Relaxed structures: Ti3VO6

A uniaxial stress strained Ti3VO6 along [11-20]. Positive strain is tensile. The atoms and the rest of the lattice relaxed, so that the only stress is the imposed one.

Ti3VO6 (R3), +0.75% uniaxial strain along [11-20], spin-polarized, relaxed in PBEsol (VASP):
10
Lattice="2.519 -1.4433 4.6425 0.0002 2.8753 4.6389 -2.519 -1.4435 4.6424" pbc="T T T"
Ti -0.001 -0.007 2.134
Ti -0.004 -0.002 4.804
O 0.802 -1.53 5.806
O -1.736 0.072 5.802
O 0.947 1.444 5.801
O -0.954 -1.458 8.113
O 1.743 -0.087 8.114
O -0.8 1.526 8.108
V 0.002 -0.009 9.147
Ti 0.001 -0.005 11.789

Ti3VO6 (R3), +1.5% uniaxial strain along [11-20], spin-polarized, relaxed in PBEsol (VASP):
10
Lattice="2.5389 -1.4434 4.6326 0.0013 2.8638 4.6247 -2.5365 -1.4434 4.6312" pbc="T T T"
Ti -0.002 -0.014 2.126
Ti -0.007 -0.005 4.794
O 0.812 -1.528 5.794
O -1.746 0.064 5.786
O 0.964 1.434 5.785
O -0.969 -1.461 8.094
O 1.759 -0.09 8.096
O -0.806 1.512 8.084
V 0.007 -0.019 9.122
Ti 0.006 -0.008 11.761

Ti3VO6 (R3), +2.25% uniaxial strain along [11-20], spin-polarized, relaxed in PBEsol (VASP):
10
Lattice="2.5582 -1.4424 4.6224 0.0016 2.8527 4.6115 -2.5548 -1.4422 4.6206" pbc="T T T"
Ti -0.003 -0.02 2.119
Ti -0.01 -0.005 4.783
O 0.819 -1.526 5.783
O -1.757 0.057 5.77
O 0.98 1.425 5.77
O -0.984 -1.462 8.076
O 1.774 -0.092 8.078
O -0.812 1.499 8.061
V 0.01 -0.026 9.099
Ti 0.008 -0.009 11.733

Ti3VO6 (R3), +2.25% uniaxial strain along [11-20], other dimensions held, spin-polarized, relaxed in PBEsol (VASP):
10
Lattice="2.5565 -1.4435 4.6528 0 2.887 4.6528 -2.5565 -1.4435 4.6528" pbc="T T T"
Ti -0.002 -0.012 2.134
Ti -0.007 0.005 4.817
O 0.814 -1.531 5.82
O -1.759 0.078 5.818
O 0.973 1.451 5.817
O -0.984 -1.46 8.133
O 1.775 -0.081 8.134
O -0.815 1.541 8.129
V 0.003 -0.005 9.168
Ti 0.002 0.013 11.822
